Computed properties of Y2Si3Ge3 (C2/m)

This crystal was built from ScGe3 (Cmcm) by replacing Sc by Ti, then replacing Ti by Y, then making a 2 + 2 superlattice of Ge and Si (001) planes.

Method
Structure relaxed by r2SCAN in our DFT code. Relaxed separately: PBEsol (our DFT code), the machine-learned potential MACE-MPA-0 and the hybrid HISS (our DFT code).

Computing times, on virtual CPUs of a shared AMD EPYC server
Method | k-points | One run
r2SCAN (our DFT code) | 7×4×7 | 1.7 min on 2 CPUs
r2SCAN (GPAW) | 7×4×7 | not given
PBEsol (our DFT code) | 7×4×7 | 2 min on 1 CPU
TASK (VASP) | 7×4×7 | not given
HSE06 (our DFT code) | 7×4×7 | 81 s on 12 CPUs
HISS (our DFT code) | 7×4×7 | 79 s on 12 CPUs
MACE-MPA-0 | n/a | under 1 s on 1 CPU
One run is the wall time to compute the 16-atom cell from scratch, at fixed geometry with those k-points, plus any analysis of its bands, orbitals and charges, which differs between methods.

HISS tends to make a metal's bands too wide and its moments too large, so a GGA is often nearer to measurement. HISS is a doubly range-separated hybrid on PBE, with exact exchange only at middle range. The density of states is a broadened average over interpolated bands, and can be 20% or more from the value at the Fermi level itself.

Structure
{"space_group": "C2/m (No. 12)", "abc_angstrom": [21.057, 3.944, 7.651], "angles": [90, 90.02, 90], "sites": [["Y", "4i", 0.0848, 0, 0.1214], ["Y", "4i", 0.0845, 0, 0.6281], ["Si", "4i", 0.4665, 0, 0.1235], ["Ge", "4i", 0.5374, 0, 0.3735], ["Si", "4i", 0.6925, 0, 0.1122], ["Ge", "4i", 0.3089, 0, 0.365], ["Si", "4i", 0.805, 0, 0.1185], ["Ge", "4i", 0.1925, 0, 0.3689]]}

Properties
Property | Method and value
Formation energy (eV/atom) | r2SCAN gives −0.412, PBEsol gives −0.486, MACE-MPA-0 gives −0.394
Volume per atom (Å³) | r2SCAN gives 19.86, PBEsol gives 19.20, MACE-MPA-0 gives 20.08, HISS gives 19.54
Bulk modulus (GPa) | MACE-MPA-0 gives 67
Density of states within 0.4 eV of E_F (states/eV per atom) | r2SCAN gives 0.32, PBEsol gives 0.34, HISS gives 0.26

It has no band gap in r2SCAN, and the states at the Fermi level are mainly Y d, Ge p and Si p. It has none in HSE06 or HISS either.

Stability
At 0 K, MACE-MPA-0 finds it unstable, with imaginary vibration at the zone centre (down to 46i cm⁻¹).